Relaxed structures from a DFT study of interstitial B in HfSiO4 (I41/amd)

They can include metastable forms and reference structures, such as a clean host or a free molecule. Learned potentials proposed many of the starting structures, and made any amorphous part.

A periodic cell (BHf42O168Si42, charge -3), relaxed in r2SCAN:
253
Lattice="-13.1625 0 5.9708 -6.5812 -13.1625 0 3.2906 3.2906 14.927" pbc="T T T"
O -4.538 -8.203 0.338
Si -3.285 -4.931 0.755
O -6.577 -12.738 1.153
O -6.582 -10.303 1.156
O -9.88 -12.738 1.814
O -3.282 -6.145 1.838
O -3.284 -3.712 1.831
Si -6.58 -11.522 2.232
Si -6.571 -4.917 2.241
Hf -3.291 -1.638 2.249
O -7.741 -8.193 2.608
O -5.339 -8.229 2.648
O -5.362 -1.622 2.655
O -1.216 -1.632 2.66
O -11.96 -11.473 3.303
O -7.793 -11.543 3.309
O -7.788 -4.909 3.314
O -5.352 -4.906 3.316
Hf -9.874 -11.489 3.723
Si -6.555 -8.205 3.729
Hf -9.862 -4.957 3.723
Hf -3.291 -4.931 3.746
Si -6.578 -1.594 3.747
O -9.611 -9.439 4.01
O -9.714 -7.005 4.034
O -14.013 -9.798 4.138
O -3.287 -2.855 4.149
O -3.279 -0.427 4.14
O -3.307 -6.997 4.171
O -9.864 -2.869 4.151
O -6.548 -9.435 4.793
O -13.324 -7.052 4.83
O -6.508 -6.972 4.783
O -6.582 -2.838 4.804
O -6.542 -0.401 4.848
O 0.008 -0.415 4.82
Hf -6.585 -11.495 5.22
Hf -13.163 -11.315 5.183
O -12.21 -9.166 5.231
Si -9.698 -8.23 5.151
Hf -13.166 -5.027 5.223
Hf -6.582 -4.913 5.23
Si -9.878 -1.651 5.227
Si -3.286 -1.636 5.227
O -15.256 -11.572 5.624
O -11.069 -11.543 5.632
O -8.639 -11.521 5.633
O -11.085 -4.962 5.629
O -8.653 -4.946 5.641
O -4.499 -4.911 5.645
O -17.679 -11.526 5.66
O -2.073 -4.926 5.659
B -11.189 -8.614 6.131
O -8.488 -8.101 6.224
O -15.293 -8.279 6.337
O -4.486 -8.224 6.33
O -11.091 -1.651 6.31
O -4.495 -1.661 6.311
O -8.661 -1.636 6.304
O -2.065 -1.644 6.303
Si -16.45 -11.536 6.722
Si -9.86 -11.523 6.715
Si -9.875 -4.957 6.723
Si -3.291 -4.927 6.732
Hf -13.159 -1.65 6.711
Hf -6.578 -1.594 6.702
Hf -6.558 -8.204 6.757
Hf -13.175 -8.164 6.892
O -6.565 -10.305 7.131
O -6.539 -6.118 7.133
O -6.581 -3.692 7.132
O 0.005 0.431 7.14
O -13.317 -10.305 7.164
O -13.207 -6.089 7.171
O -13.158 -3.681 7.156
O -6.582 0.411 7.187
O -16.456 -10.321 7.811
O -9.867 -6.135 7.835
O -3.292 -6.146 7.809
O -9.879 -3.713 7.778
O -3.282 -3.716 7.813
O -9.87 0.417 7.813
O -3.3 0.393 7.776
O -9.727 -10.404 7.884
Hf -10.06 -8.3 7.968
Si -13.196 -11.521 8.223
Si -6.574 -11.513 8.217
Hf -16.463 -8.236 8.204
Hf -3.293 -8.222 8.221
Si -13.169 -4.88 8.242
Si -6.57 -4.906 8.213
Hf -9.867 -1.662 8.215
Hf -3.297 -1.637 8.216
O -7.791 -8.234 8.587
O -11.943 -1.632 8.633
O -7.805 -1.645 8.638
O -5.359 -1.648 8.635
O -1.215 -1.636 8.626
O -14.435 -8.192 8.733
O -5.346 -8.215 8.663
O -11.987 -8.142 8.745
O -18.528 -11.52 9.286
O -14.39 -11.534 9.336
O -11.96 -11.476 9.291
O -14.385 -4.898 9.322
O -11.958 -4.907 9.325
O -7.783 -4.914 9.299
O -5.357 -4.918 9.3
O -1.186 1.614 9.321
O 1.23 1.655 9.293
Hf -16.459 -11.523 9.714
Hf -9.862 -11.493 9.704
Si -6.617 -8.224 9.69
Hf -9.868 -4.971 9.708
Hf -3.278 -4.928 9.725
Si -13.161 -1.627 9.708
Si -6.581 -1.643 9.702
Si -0.003 -1.638 9.709
Si -13.209 -8.195 9.79
O -16.464 -9.447 10.136
O -9.92 -9.448 10.136
O -3.274 -7.007 10.129
O -9.875 -2.863 10.116
O -3.289 -2.856 10.127
O -9.879 -0.428 10.131
O -3.287 -0.425 10.121
O -9.892 -6.929 10.23
O -13.188 -9.433 10.834
O -6.591 -9.441 10.783
O -6.599 -7.008 10.783
O -6.577 -2.854 10.79
O -13.164 -2.839 10.794
O -6.576 -0.428 10.787
O 0.007 -0.425 10.789
O -13.2 -6.981 10.859
Hf -13.164 -11.512 11.203
Si -16.449 -8.224 11.207
Si -9.889 -8.217 11.182
Si -3.273 -8.229 11.205
Hf -13.155 -4.911 11.226
Hf -6.587 -4.933 11.196
Si -9.875 -1.653 11.198
Si -3.286 -1.637 11.2
Hf -0.002 1.647 11.197
O -17.67 -11.519 11.617
O -15.238 -11.52 11.631
O -11.1 -4.897 11.649
O -8.647 -4.905 11.633
O -4.514 -4.936 11.618
O -2.082 -4.908 11.602
O -4.521 1.631 11.621
O -2.074 1.643 11.617
O 2.073 1.643 11.614
O -15.233 -8.226 12.289
O -11.098 -8.233 12.295
O -8.663 -8.247 12.272
O -4.502 -8.229 12.269
O -11.089 -1.649 12.283
O -8.655 -1.646 12.273
O -4.504 -1.641 12.277
O -2.072 -1.636 12.285
Hf -13.158 -8.219 12.728
Hf -6.591 -8.226 12.672
Si -9.868 -4.93 12.711
Si -3.287 -4.931 12.689
Hf -13.163 -1.63 12.693
Hf -6.579 -1.64 12.684
Hf 0.01 -1.649 12.695
Si -9.877 1.645 12.701
Si -3.297 1.642 12.686
O -13.174 -10.301 13.123
O -6.582 -10.304 13.101
O -13.158 -6.14 13.133
O -6.588 -6.149 13.1
O -13.174 -3.704 13.116
O -6.584 -3.711 13.11
O -6.576 0.431 13.104
O 0 0.428 13.104
O -16.451 -10.299 13.778
O -9.881 -10.307 13.761
O -9.869 -6.157 13.775
O -3.297 -6.151 13.765
O -9.866 -3.707 13.78
O -3.299 -3.712 13.768
O -9.88 0.428 13.777
O -3.289 0.426 13.767
Hf -9.87 -8.222 14.173
Hf -3.275 -8.23 14.173
Si -13.164 -4.921 14.199
Si -6.596 -4.934 14.184
Hf -9.865 -1.652 14.189
Hf -3.284 -1.642 14.186
Si -6.583 1.641 14.191
Si 0.002 1.643 14.182
O -11.951 -8.26 14.61
O -14.38 -8.191 14.605
O -7.789 -8.223 14.566
O -5.358 -8.245 14.579
O -11.945 -1.642 14.605
O -7.789 -1.612 14.575
O -5.359 -1.627 14.59
O -1.213 -1.642 14.603
O -5.368 -4.935 15.248
O -14.375 -4.929 15.277
O -11.941 -4.919 15.257
O -7.807 -4.937 15.265
O -7.801 1.623 15.263
O -5.365 1.648 15.267
O -1.213 1.635 15.259
O 1.217 1.65 15.262
Si -13.167 -8.23 15.69
Si -6.58 -8.238 15.652
Hf -3.297 -4.93 15.68
Si -6.581 -1.627 15.663
Hf -9.867 1.643 15.683
Hf -3.285 1.657 15.674
Hf -9.88 -4.93 15.754
O -9.771 -9.447 16.03
O -16.436 -9.444 16.094
O -9.95 -7.033 16.104
O -9.823 -2.83 16.059
O -3.279 -2.843 16.086
O -9.867 -0.422 16.103
O -3.281 -0.418 16.083
O -13.254 -9.465 16.73
O -6.586 -7.02 16.712
O -6.594 -2.852 16.716
O -13.104 -7.013 16.767
O -13.185 -2.848 16.762
O -6.584 -0.421 16.752
Si -9.908 -8.274 17.165
Hf -13.101 -4.921 17.189
Hf -6.58 -4.94 17.154
Si -9.866 -1.652 17.172
Hf -6.581 1.65 17.185
O -11.058 -4.725 17.517
O -8.667 -5.012 17.622
O -8.662 1.621 17.581
O -4.5 1.654 17.579
O -11.15 -8.655 18.116
O -11.093 -1.639 18.235
O -15.225 -8.233 18.258
O -8.654 -1.683 18.254
Hf -13.101 -8.221 18.665
Si -9.873 1.618 18.667
Si -9.894 -5.113 18.776
O -13.31 -6.137 19.062
O -13.158 -3.712 19.092
O -6.63 2.848 19.069
O -9.875 0.401 19.742
O -9.872 2.845 19.736
Si -13.189 -4.947 20.158
O -11.949 -1.628 20.567

A periodic cell (BHf42O168Si42, charge -2, atomic moments summing to 0.6 μB), relaxed in r2SCAN:
253
Lattice="-13.1625 0 5.9708 -6.5812 -13.1625 0 3.2906 3.2906 14.927" pbc="T T T"
O -4.54 -8.211 0.338
Si -3.292 -4.936 0.754
O -6.578 -12.744 1.153
O -6.585 -10.308 1.155
O -9.884 -12.741 1.813
O -3.286 -6.15 1.837
O -3.291 -3.718 1.832
Si -6.583 -11.527 2.231
Si -6.574 -4.92 2.236
Hf -3.298 -1.644 2.245
O -7.744 -8.204 2.602
O -5.344 -8.23 2.649
O -5.367 -1.623 2.655
O -1.222 -1.639 2.658
O -7.795 -11.551 3.309
O -11.965 -11.483 3.306
O -7.79 -4.903 3.311
O -5.359 -4.912 3.315
Hf -9.877 -11.5 3.712
Si -6.56 -8.211 3.724
Hf -9.865 -4.95 3.713
Hf -3.296 -4.932 3.745
Si -6.584 -1.597 3.744
O -9.592 -9.451 4.022
O -9.666 -7 4.032
O -9.865 -2.873 4.149
O -3.296 -2.857 4.149
O -3.285 -0.427 4.14
O -13.972 -9.79 4.185
O -3.308 -7 4.17
O -6.555 -9.437 4.794
O -13.342 -7.041 4.832
O -6.532 -6.982 4.787
O -6.586 -2.837 4.806
O -6.555 -0.402 4.844
O 0.001 -0.421 4.818
Si -9.644 -8.226 5.128
Hf -6.586 -11.505 5.216
Hf -13.17 -11.353 5.18
Hf -13.175 -5.019 5.221
Hf -6.584 -4.912 5.224
Si -9.881 -1.655 5.226
Si -3.293 -1.637 5.225
O -12.176 -9.088 5.279
O -15.255 -11.578 5.628
O -11.071 -11.53 5.622
O -8.641 -11.521 5.639
O -11.088 -4.975 5.625
O -8.653 -4.944 5.642
O -4.507 -4.916 5.644
O -17.68 -11.527 5.656
O -2.078 -4.929 5.659
B -11.184 -8.447 6.1
O -15.297 -8.272 6.343
O -4.484 -8.226 6.327
O -8.503 -8.15 6.273
O -11.092 -1.662 6.312
O -8.664 -1.644 6.304
O -4.501 -1.649 6.311
O -2.074 -1.64 6.303
Si -16.454 -11.538 6.72
Si -9.868 -11.525 6.707
Hf -6.54 -8.21 6.744
Si -9.879 -4.957 6.713
Si -3.298 -4.931 6.731
Hf -13.165 -1.656 6.709
Hf -6.583 -1.603 6.703
Hf -13.219 -8.164 6.905
O -6.567 -10.3 7.13
O -6.55 -6.13 7.133
O -6.585 -3.7 7.13
O 0 0.43 7.136
O -13.282 -10.298 7.164
O -13.204 -6.101 7.179
O -13.16 -3.691 7.153
O -6.587 0.418 7.173
O -16.456 -10.322 7.808
O -9.831 -10.339 7.822
O -9.88 -6.159 7.807
O -3.298 -6.149 7.809
O -9.883 -3.733 7.79
O -3.29 -3.717 7.81
O -9.876 0.414 7.81
O -3.299 0.417 7.789
Si -13.197 -11.521 8.221
Si -6.58 -11.513 8.211
Hf -16.476 -8.238 8.21
Hf -9.967 -8.249 8.159
Hf -3.291 -8.224 8.224
Si -13.172 -4.884 8.244
Si -6.576 -4.914 8.211
Hf -9.875 -1.661 8.21
Hf -3.301 -1.644 8.21
O -7.806 -8.233 8.618
O -5.361 -8.222 8.65
O -11.947 -1.641 8.633
O -7.81 -1.647 8.631
O -5.366 -1.644 8.63
O -1.222 -1.64 8.623
O -14.438 -8.205 8.737
O -11.987 -8.184 8.746
O -18.53 -11.523 9.285
O -14.394 -11.533 9.328
O -11.964 -11.487 9.292
O -14.386 -4.902 9.324
O -11.955 -4.916 9.32
O -7.796 -4.932 9.29
O -5.365 -4.923 9.3
O -1.213 1.64 9.293
O 1.217 1.648 9.293
Hf -16.463 -11.525 9.712
Hf -9.88 -11.512 9.694
Si -6.607 -8.227 9.702
Hf -9.874 -4.952 9.707
Hf -3.281 -4.932 9.722
Si -13.167 -1.635 9.706
Si -6.588 -1.646 9.7
Si -0.008 -1.643 9.706
Si -13.21 -8.209 9.795
O -16.467 -9.451 10.136
O -9.906 -9.448 10.12
O -9.895 -6.993 10.143
O -3.281 -7.013 10.127
O -9.878 -2.87 10.118
O -3.294 -2.855 10.118
O -9.882 -0.436 10.124
O -3.294 -0.427 10.115
O -13.194 -9.442 10.841
O -6.588 -9.445 10.785
O -6.59 -7.01 10.786
O -6.587 -2.861 10.784
O -13.169 -2.847 10.793
O -6.583 -0.432 10.785
O -0.006 -0.425 10.781
O -13.2 -6.989 10.855
Si -16.446 -8.226 11.204
Si -9.888 -8.226 11.192
Si -3.276 -8.234 11.204
Hf -13.165 -4.918 11.226
Hf -6.586 -4.936 11.196
Si -9.88 -1.655 11.198
Si -3.291 -1.641 11.197
Hf -6.591 1.642 11.205
Hf -0.003 1.641 11.196
O -17.675 -11.524 11.615
O -15.243 -11.527 11.629
O -11.094 -4.932 11.63
O -8.659 -4.939 11.616
O -4.515 -4.937 11.615
O -2.083 -4.914 11.601
O -4.518 1.633 11.606
O -2.081 1.642 11.6
O 2.069 1.637 11.614
O -15.235 -8.228 12.292
O -11.099 -8.228 12.285
O -8.662 -8.236 12.264
O -4.504 -8.233 12.271
O -11.094 -1.653 12.28
O -8.659 -1.65 12.271
O -4.51 -1.645 12.273
O -2.078 -1.639 12.28
Hf -13.164 -8.222 12.73
Hf -6.583 -8.229 12.681
Si -9.872 -4.942 12.708
Si -3.289 -4.935 12.688
Hf 0.005 -1.654 12.693
Hf -13.167 -1.635 12.691
Hf -6.585 -1.645 12.682
Si -9.882 1.64 12.7
Si -3.298 1.64 12.679
O -13.172 -10.306 13.123
O -6.588 -10.308 13.098
O -6.593 -6.152 13.099
O -13.161 -6.143 13.13
O -13.172 -3.711 13.113
O -6.596 -3.718 13.104
O -6.576 0.429 13.101
O -0.006 0.424 13.097
O -16.457 -10.304 13.778
O -9.883 -10.306 13.751
O -9.872 -6.163 13.777
O -3.3 -6.155 13.764
O -9.87 -3.716 13.769
O -3.302 -3.716 13.766
O -9.886 0.424 13.778
O -3.293 0.426 13.761
Hf -9.871 -8.224 14.184
Hf -3.278 -8.234 14.174
Si -13.165 -4.925 14.2
Si -6.602 -4.938 14.183
Hf -9.87 -1.659 14.186
Hf -3.287 -1.645 14.184
Si -6.584 1.636 14.192
Si -0.002 1.637 14.179
O -11.952 -8.26 14.606
O -14.381 -8.194 14.605
O -7.793 -8.227 14.565
O -5.363 -8.246 14.58
O -11.951 -1.647 14.601
O -7.793 -1.619 14.572
O -5.363 -1.635 14.586
O -1.217 -1.648 14.6
O -5.374 -4.937 15.246
O -14.379 -4.931 15.275
O -11.943 -4.924 15.26
O -7.812 -4.94 15.267
O -7.805 1.619 15.262
O -5.365 1.644 15.266
O -1.218 1.631 15.257
O 1.212 1.641 15.26
Si -13.166 -8.232 15.69
Si -6.585 -8.241 15.653
Hf -3.301 -4.934 15.673
Si -6.585 -1.633 15.66
Hf -9.871 1.634 15.686
Hf -3.289 1.652 15.672
Hf -9.884 -4.934 15.755
O -9.782 -9.45 16.031
O -16.443 -9.449 16.092
O -9.947 -7.034 16.106
O -9.83 -2.838 16.057
O -3.283 -2.848 16.084
O -9.87 -0.43 16.099
O -3.282 -0.42 16.078
O -13.25 -9.468 16.73
O -6.595 -7.022 16.715
O -6.599 -2.857 16.716
O -6.585 -0.427 16.75
O -13.108 -7.017 16.768
O -13.185 -2.852 16.761
Hf -6.579 -4.944 17.144
Si -9.91 -8.276 17.165
Hf -13.104 -4.926 17.188
Si -9.87 -1.658 17.17
Hf -6.584 1.647 17.18
O -11.056 -4.743 17.523
O -8.658 -5.006 17.636
O -8.665 1.616 17.581
O -4.505 1.654 17.578
O -11.152 -8.636 18.124
O -11.098 -1.638 18.233
O -15.228 -8.237 18.257
O -8.658 -1.692 18.253
Hf -13.113 -8.23 18.664
Si -9.876 1.615 18.667
Si -9.891 -5.101 18.78
O -13.291 -6.144 19.064
O -13.163 -3.717 19.091
O -6.629 2.843 19.067
O -9.875 0.399 19.742
O -9.872 2.842 19.736
Si -13.191 -4.95 20.157
O -11.954 -1.632 20.568

A periodic cell (BHf42O168Si42, atomic moments summing to 0.7 μB), relaxed in r2SCAN:
253
Lattice="-13.1625 0 5.9708 -6.5812 -13.1625 0 3.2906 3.2906 14.927" pbc="T T T"
O -4.52 -8.222 0.343
Si -3.293 -4.945 0.744
O -7.22 -12.909 0.782
O -6.607 -10.242 1.152
O -9.826 -12.729 1.795
O -3.294 -6.161 1.825
O -3.303 -3.735 1.833
Si -6.582 -4.918 2.241
Hf -3.272 -1.653 2.219
Si -6.428 -11.208 2.437
O -1.195 -1.68 2.634
O -7.803 -8.199 2.662
O -5.373 -8.223 2.686
O -5.349 -1.635 2.65
O -11.939 -11.521 3.316
O -7.8 -4.921 3.317
O -5.367 -4.919 3.319
O -7.742 -11.361 3.391
O -5.288 -11.067 3.561
Hf -9.847 -11.506 3.728
Hf -9.871 -4.94 3.728
Hf -3.297 -4.927 3.731
Si -6.568 -1.638 3.726
Si -6.598 -8.183 3.759
O -9.879 -7.01 4.147
O -9.856 -2.871 4.133
O -3.282 -2.85 4.138
O -3.261 -0.417 4.126
O -9.877 -9.439 4.151
O -3.299 -6.996 4.153
O -13.175 -9.464 4.809
O -13.169 -7.039 4.808
O -6.583 -6.958 4.82
O -6.575 -2.85 4.809
O -6.579 -0.424 4.808
O 0.04 -0.397 4.764
O -6.655 -9.359 4.89
Hf -13.174 -11.527 5.229
Si -9.881 -8.223 5.231
Hf -13.166 -4.991 5.21
Hf -6.584 -4.913 5.23
Si -9.867 -1.66 5.219
Si -3.282 -1.63 5.214
Hf -6.569 -11.467 5.295
O -15.284 -11.534 5.644
O -11.095 -11.519 5.634
O -11.093 -4.947 5.636
O -8.659 -4.934 5.636
O -4.511 -4.918 5.637
O -2.077 -4.929 5.638
O -17.748 -11.566 5.678
O -8.66 -11.519 5.651
O -15.248 -8.239 6.306
O -11.102 -8.237 6.304
O -8.676 -8.201 6.323
O -4.508 -8.228 6.306
O -11.079 -1.709 6.296
O -8.652 -1.635 6.301
O -4.503 -1.631 6.291
O -2.071 -1.624 6.299
Hf -13.177 -1.807 6.636
Si -16.499 -11.527 6.732
Si -9.883 -11.516 6.718
Hf -13.173 -8.252 6.719
Hf -6.594 -8.2 6.73
Si -9.875 -4.942 6.716
Si -3.295 -4.928 6.715
Hf -6.579 -1.641 6.714
O -13.174 -10.313 7.129
O -13.165 -6.203 7.136
O -6.584 -6.138 7.137
O -13.181 -3.807 7.102
O -6.586 -3.708 7.134
O -6.59 0.426 7.131
O -0.006 0.427 7.138
O -6.584 -10.296 7.154
B -12.761 0.313 7.542
O -16.474 -10.298 7.799
O -9.875 -10.299 7.798
O -9.883 -6.156 7.798
O -3.299 -6.145 7.792
O -9.858 -3.732 7.801
O -3.291 -3.711 7.793
O -9.914 0.432 7.832
O -3.299 0.433 7.801
Si -13.162 -11.523 8.213
Hf -16.456 -8.228 8.223
Hf -9.88 -8.226 8.213
Hf -3.292 -8.225 8.206
Si -13.168 -4.99 8.215
Si -6.585 -4.924 8.214
Hf -9.874 -1.662 8.216
Hf -3.289 -1.638 8.204
Si 0.003 1.639 8.223
O -14.382 -8.232 8.621
O -11.951 -8.242 8.628
O -7.802 -8.225 8.626
O -5.367 -8.226 8.625
O -1.217 -1.651 8.617
O -7.798 -1.64 8.623
O -5.365 -1.642 8.618
O -11.904 -1.831 8.674
O -14.372 -11.514 9.296
O -11.943 -11.518 9.287
O -14.384 -4.952 9.29
O -11.952 -4.952 9.291
O -7.801 -4.934 9.292
O -5.367 -4.927 9.289
O -1.215 1.64 9.296
O 1.226 1.637 9.286
Hf -9.869 -11.514 9.702
Si -13.169 -8.232 9.705
Si -6.584 -8.23 9.703
Hf -9.874 -4.935 9.702
Hf -3.297 -4.929 9.694
Si -13.149 -1.661 9.7
Si 0 -1.656 9.696
Si -6.58 -1.643 9.7
Hf -16.422 -11.497 9.755
O -16.376 -9.421 10.133
O -9.876 -9.443 10.116
O -9.88 -7.009 10.116
O -3.296 -7.008 10.097
O -9.838 -2.867 10.128
O -3.293 -2.857 10.109
O -9.892 -0.424 10.124
O -3.287 -0.426 10.114
O -13.168 -9.446 10.787
O -6.583 -9.447 10.782
O -13.172 -7.012 10.783
O -6.588 -7.011 10.779
O -13.196 -2.853 10.811
O -6.582 -2.858 10.78
O -6.578 -0.426 10.778
O 0.002 -0.44 10.773
Si -16.446 -8.209 11.205
Si -9.884 -8.226 11.193
Si -3.288 -8.226 11.167
Hf -13.17 -4.934 11.2
Hf -6.591 -4.931 11.192
Si -9.869 -1.644 11.199
Si -3.292 -1.644 11.191
Hf -6.563 1.646 11.196
Hf 0.007 1.636 11.189
O -15.216 -11.522 11.623
O -11.096 -4.933 11.607
O -8.664 -4.942 11.605
O -4.514 -4.927 11.601
O -2.082 -4.93 11.6
O -4.499 1.646 11.604
O -2.069 1.656 11.606
O -17.65 -11.557 11.682
O -4.515 -8.218 12.24
O -15.237 -8.204 12.293
O -11.097 -8.226 12.274
O -8.668 -8.228 12.274
O -11.086 -1.653 12.279
O -8.652 -1.636 12.278
O -4.507 -1.642 12.271
O -2.076 -1.65 12.27
Hf -13.164 -8.225 12.691
Hf -6.612 -8.215 12.676
Si -9.879 -4.941 12.684
Si -3.298 -4.922 12.678
Hf -0.005 -1.66 12.68
Hf -13.16 -1.646 12.683
Hf -6.58 -1.644 12.684
Si -9.838 1.631 12.719
Si -3.284 1.65 12.685
O -13.148 -10.299 13.099
O -6.555 -10.306 13.108
O -13.165 -6.151 13.099
O -6.613 -6.132 13.076
O -13.165 -3.719 13.108
O -6.585 -3.712 13.099
O -6.564 0.429 13.097
O -0.034 0.417 13.067
O -16.425 -10.304 13.78
O -9.876 -10.298 13.765
O -9.882 -6.158 13.765
O -3.302 -6.142 13.751
O -9.872 -3.728 13.765
O -3.293 -3.71 13.764
O -9.83 0.417 13.794
O -3.286 0.431 13.76
Hf -3.363 -8.211 14.082
Hf -9.882 -8.229 14.184
Si -13.166 -4.937 14.182
Si -6.591 -4.932 14.175
Hf -9.869 -1.661 14.183
Hf -3.29 -1.634 14.175
Si -6.565 1.645 14.175
Si -0.016 1.617 14.164
O -5.43 -8.088 14.506
O -14.381 -8.227 14.598
O -11.952 -8.228 14.597
O -7.824 -8.234 14.601
O -11.945 -1.655 14.589
O -7.794 -1.656 14.592
O -5.36 -1.648 14.59
O -1.218 -1.647 14.59
O 1.186 1.485 15.235
O -7.78 1.644 15.248
O -1.227 1.655 15.249
O -14.384 -4.942 15.26
O -11.951 -4.944 15.263
O -7.803 -4.943 15.259
O -5.372 -4.929 15.253
O -5.354 1.644 15.259
Si -13.166 -8.23 15.678
Si -6.582 -8.207 15.655
Hf -9.877 -4.949 15.668
Hf -3.301 -4.9 15.665
Si -6.577 -1.653 15.669
Hf -9.855 1.625 15.666
Hf -3.284 1.652 15.672
O -16.446 -9.454 16.082
O -9.882 -9.444 16.09
O -9.882 -7.015 16.091
O -9.873 -2.884 16.081
O -3.289 -2.845 16.089
O -9.875 -0.456 16.083
O -3.288 -0.417 16.083
O -13.168 -2.872 16.749
O -6.575 -0.437 16.746
O -13.167 -9.447 16.757
O -13.163 -7.016 16.759
O -6.575 -7.009 16.757
O -6.577 -2.868 16.751
Si -9.872 -8.23 17.173
Hf -13.17 -4.946 17.168
Hf -6.586 -4.935 17.168
Si -9.873 -1.67 17.161
Hf -6.567 1.634 17.154
O -8.636 1.575 17.523
O -11.098 -4.954 17.58
O -8.66 -4.952 17.579
O -11.079 1.605 17.552
O -4.496 1.648 17.577
O -15.244 -8.197 18.228
O -11.091 -1.678 18.239
O -8.655 -1.679 18.239
O -11.092 -8.234 18.255
Si -9.844 1.605 18.605
Hf -13.173 -8.242 18.66
Si -9.879 -4.961 18.653
O -13.189 -6.172 19.087
O -13.174 -3.736 19.07
O -6.596 2.85 19.067
O -9.782 2.851 19.607
O -9.854 0.379 19.685
Si -13.177 -4.947 20.158
O -11.951 -1.666 20.556
